Relaxed structures: MgZrNi2

In MgZrNi2, a fraction x of the Zr atoms was replaced by Hf. Every composition used one cell of 12 atoms with 3 of these sites, and the atoms and the lattice relaxed.

MgZrNi2 (Immm), relaxed in r2SCAN (our DFT code):
{"group": "Immm", "cell": {"a": 4.393, "b": 4.394, "c": 6.198}, "sites": [["Mg", "2a", 0, 0, 0], ["Ni", "4j", 0, 0.5, 0.2502], ["Zr", "2c", 0, 0, 0.5]]}

MgZrNi2 (Immm), relaxed in PBEsol (our DFT code):
{"group": "Immm", "cell": {"a": 4.369, "b": 4.371, "c": 6.164}, "sites": [["Mg", "2a", 0, 0, 0], ["Ni", "4j", 0, 0.5, 0.2501], ["Zr", "2c", 0, 0, 0.5]]}

MgZrNi2 (Immm), relaxed in mBEEF (VASP):
{"group": "Immm", "cell": {"a": 4.382, "b": 4.385, "c": 6.17}, "sites": [["Mg", "2a", 0, 0, 0], ["Ni", "4j", 0, 0.5, 0.249], ["Zr", "2c", 0, 0, 0.5]]}

MgZrNi2 (Immm), relaxed in r2SCAN+rVV10 (our DFT code):
{"group": "Immm", "cell": {"a": 4.379, "b": 4.38, "c": 6.181}, "sites": [["Mg", "2a", 0, 0, 0], ["Ni", "4j", 0, 0.5, 0.2501], ["Zr", "2c", 0, 0, 0.5]]}

MgZrNi2 (Immm), relaxed in HSE06 (our DFT code):
{"group": "Immm", "cell": {"a": 4.394, "b": 4.396, "c": 6.191}, "sites": [["Mg", "2a", 0, 0, 0], ["Ni", "4j", 0, 0.5, 0.2502], ["Zr", "2c", 0, 0, 0.5]]}

MgZrNi2 (Immm), relaxed in HISS (our DFT code):
{"group": "Immm", "cell": {"a": 4.385, "b": 4.387, "c": 6.177}, "sites": [["Mg", "2a", 0, 0, 0], ["Ni", "4j", 0, 0.5, 0.2502], ["Zr", "2c", 0, 0, 0.5]]}

Mg3HfZr2Ni6 (Immm), relaxed in PBEsol (our DFT code):
{"group": "Immm", "cell": {"a": 4.362, "b": 6.152, "c": 13.086}, "sites": [["Hf", "2d", 0, 0.5, 0], ["Mg", "2a", 0, 0, 0], ["Mg", "4i", 0, 0, 0.333], ["Ni", "4h", 0, 0.2467, 0.5], ["Ni", "8l", 0, 0.2515, 0.1656], ["Zr", "4j", 0, 0.5, 0.3335]]}

Mg3HfZr2Ni6 (Immm), relaxed in mBEEF (VASP):
{"group": "Immm", "cell": {"a": 4.361, "b": 6.164, "c": 13.098}, "sites": [["Hf", "2d", 0, 0.5, 0], ["Mg", "2a", 0, 0, 0], ["Mg", "4i", 0, 0, 0.3328], ["Ni", "4h", 0, 0.2448, 0.5], ["Ni", "8l", 0, 0.253, 0.1642], ["Zr", "4j", 0, 0.5, 0.3335]]}

Mg3HfZr2Ni6 (Immm), relaxed in r2SCAN+rVV10 (our DFT code):
{"group": "Immm", "cell": {"a": 4.369, "b": 6.165, "c": 13.108}, "sites": [["Hf", "2d", 0, 0.5, 0], ["Mg", "2a", 0, 0, 0], ["Mg", "4i", 0, 0, 0.3331], ["Ni", "4h", 0, 0.2462, 0.5], ["Ni", "8l", 0, 0.2518, 0.1655], ["Zr", "4j", 0, 0.5, 0.3336]]}

Mg3HfZr2Ni6 (Immm), relaxed in HSE06 (our DFT code):
{"group": "Immm", "cell": {"a": 4.388, "b": 6.181, "c": 13.165}, "sites": [["Hf", "2d", 0, 0.5, 0], ["Mg", "2a", 0, 0, 0], ["Mg", "4i", 0, 0, 0.3332], ["Ni", "4h", 0, 0.2474, 0.5], ["Ni", "8l", 0, 0.251, 0.1658], ["Zr", "4j", 0, 0.5, 0.3334]]}

Mg3HfZr2Ni6 (Immm), relaxed in HISS (our DFT code):
{"group": "Immm", "cell": {"a": 4.378, "b": 6.167, "c": 13.136}, "sites": [["Hf", "2d", 0, 0.5, 0], ["Mg", "2a", 0, 0, 0], ["Mg", "4i", 0, 0, 0.3331], ["Ni", "4h", 0, 0.2471, 0.5], ["Ni", "8l", 0, 0.2512, 0.1657], ["Zr", "4j", 0, 0.5, 0.3334]]}

Mg3Hf2ZrNi6 (Immm), relaxed in PBEsol (our DFT code):
{"group": "Immm", "cell": {"a": 4.353, "b": 6.14, "c": 13.061}, "sites": [["Hf", "4j", 0, 0.5, 0.3331], ["Mg", "2a", 0, 0, 0], ["Mg", "4i", 0, 0, 0.3336], ["Ni", "4h", 0, 0.253, 0.5], ["Ni", "8l", 0, 0.2484, 0.1676], ["Zr", "2d", 0, 0.5, 0]]}

Mg3Hf2ZrNi6 (Immm), relaxed in r2SCAN+rVV10 (our DFT code):
{"group": "Immm", "cell": {"a": 4.359, "b": 6.149, "c": 13.076}, "sites": [["Hf", "4j", 0, 0.5, 0.3331], ["Mg", "2a", 0, 0, 0], ["Mg", "4i", 0, 0, 0.3335], ["Ni", "4h", 0, 0.2535, 0.5], ["Ni", "8l", 0, 0.2482, 0.1678], ["Zr", "2d", 0, 0.5, 0]]}

Mg3Hf2ZrNi6 (Immm), relaxed in HISS (our DFT code):
{"group": "Immm", "cell": {"a": 4.371, "b": 6.155, "c": 13.115}, "sites": [["Hf", "4j", 0, 0.5, 0.3332], ["Mg", "2a", 0, 0, 0], ["Mg", "4i", 0, 0, 0.3335], ["Ni", "4h", 0, 0.2524, 0.5], ["Ni", "8l", 0, 0.2486, 0.1676], ["Zr", "2d", 0, 0.5, 0]]}

MgHfNi2 (Immm), relaxed in r2SCAN (our DFT code):
{"group": "Immm", "cell": {"a": 4.363, "b": 4.364, "c": 6.152}, "sites": [["Hf", "2c", 0, 0, 0.5], ["Mg", "2a", 0, 0, 0], ["Ni", "4j", 0, 0.5, 0.2501]]}

MgHfNi2 (started in Immm), relaxed in PBEsol (our DFT code):
{"group": "I4/mmm", "cell": {"a": 4.345, "c": 6.128}, "sites": [["Hf", "2b", 0, 0, 0.5], ["Mg", "2a", 0, 0, 0], ["Ni", "4d", 0, 0.5, 0.25]]}

MgHfNi2 (Immm), relaxed in r2SCAN+rVV10 (our DFT code):
{"group": "Immm", "cell": {"a": 4.348, "b": 4.349, "c": 6.133}, "sites": [["Hf", "2c", 0, 0, 0.5], ["Mg", "2a", 0, 0, 0], ["Ni", "4j", 0, 0.5, 0.2501]]}

MgHfNi2 (Immm), relaxed in HISS (our DFT code):
{"group": "Immm", "cell": {"a": 4.364, "b": 4.364, "c": 6.143}, "sites": [["Hf", "2c", 0, 0, 0.5], ["Mg", "2a", 0, 0, 0], ["Ni", "4j", 0, 0.5, 0.2501]]}
